Relaxed structures: Fe2SSe

In a sheet of Fe2SSe, a fraction x of the Se atoms was replaced by Te. Every composition used one cell of 16 atoms with 4 of these sites, and the atoms and the in-plane lattice relaxed.

A sheet of Fe2SSe, relaxed in PBEsol (GPAW) (doubtful):
16
Lattice="7.1944 0 0 0 7.1944 0 0 0 15.6079" pbc="T T F"
Se 0 0 6.51
Se 3.597 0 6.51
Se 0 3.597 6.51
Se 3.597 3.597 6.51
Fe 1.799 0 7.929
Fe 5.396 0 7.929
Fe 0 1.799 7.929
Fe 3.597 1.799 7.929
Fe 1.799 3.597 7.929
Fe 5.396 3.597 7.929
Fe 0 5.396 7.929
Fe 3.597 5.396 7.929
S 1.799 1.799 9.1
S 5.396 1.799 9.1
S 1.799 5.396 9.1
S 5.396 5.396 9.1

A sheet of Fe8S4TeSe3, relaxed in PBEsol (GPAW):
16
Lattice="7.2289 0 0 0 7.2289 0 0 0 15.6357" pbc="T T F"
Te 0 0 6.317
Se 3.614 0 6.547
Se 0 3.614 6.547
Se 3.614 3.614 6.547
Fe 1.823 0 7.962
Fe 5.406 0 7.962
Fe 0 1.823 7.962
Fe 3.614 1.81 7.962
Fe 1.81 3.614 7.962
Fe 5.418 3.614 7.962
Fe 0 5.406 7.962
Fe 3.614 5.418 7.962
S 1.806 1.806 9.115
S 5.423 1.806 9.115
S 1.806 5.423 9.115
S 5.423 5.423 9.115

A sheet of Fe4S2TeSe, relaxed in PBEsol (GPAW) (doubtful):
16
Lattice="7.2645 0 0 0 7.2645 0 0 0 15.6572" pbc="T T F"
Te 0 0 6.35
Te 3.632 3.632 6.35
Se 3.632 0 6.58
Se 0 3.632 6.58
Fe 1.829 0 7.991
Fe 5.435 0 7.991
Fe 0 1.829 7.991
Fe 3.632 1.803 7.991
Fe 1.803 3.632 7.991
Fe 5.461 3.632 7.991
Fe 0 5.435 7.991
Fe 3.632 5.461 7.991
S 1.816 1.816 9.127
S 5.448 1.816 9.127
S 1.816 5.448 9.127
S 5.448 5.448 9.127

A sheet of Fe8S4Te3Se, relaxed in PBEsol (GPAW):
16
Lattice="7.3027 0 0 0 7.3027 0 0 0 15.6786" pbc="T T F"
Te 0 0 6.384
Te 3.651 0 6.384
Te 0 3.651 6.384
Se 3.651 3.651 6.612
Fe 1.829 0 8.02
Fe 5.474 0 8.02
Fe 0 1.829 8.02
Fe 3.651 1.842 8.019
Fe 1.842 3.651 8.019
Fe 5.46 3.651 8.019
Fe 0 5.474 8.02
Fe 3.651 5.46 8.019
S 1.824 1.824 9.137
S 5.478 1.824 9.137
S 1.824 5.478 9.137
S 5.478 5.478 9.137

A sheet of Fe2STe, relaxed in PBEsol (GPAW) (doubtful):
16
Lattice="7.3415 0 0 0 7.3415 0 0 0 15.7" pbc="T T F"
Te 0 0 6.418
Te 3.671 0 6.418
Te 0 3.671 6.418
Te 3.671 3.671 6.418
Fe 1.835 0 8.049
Fe 5.506 0 8.049
Fe 0 1.835 8.049
Fe 3.671 1.835 8.049
Fe 1.835 3.671 8.049
Fe 5.506 3.671 8.049
Fe 0 5.506 8.049
Fe 3.671 5.506 8.049
S 1.835 1.835 9.147
S 5.506 1.835 9.147
S 1.835 5.506 9.147
S 5.506 5.506 9.147
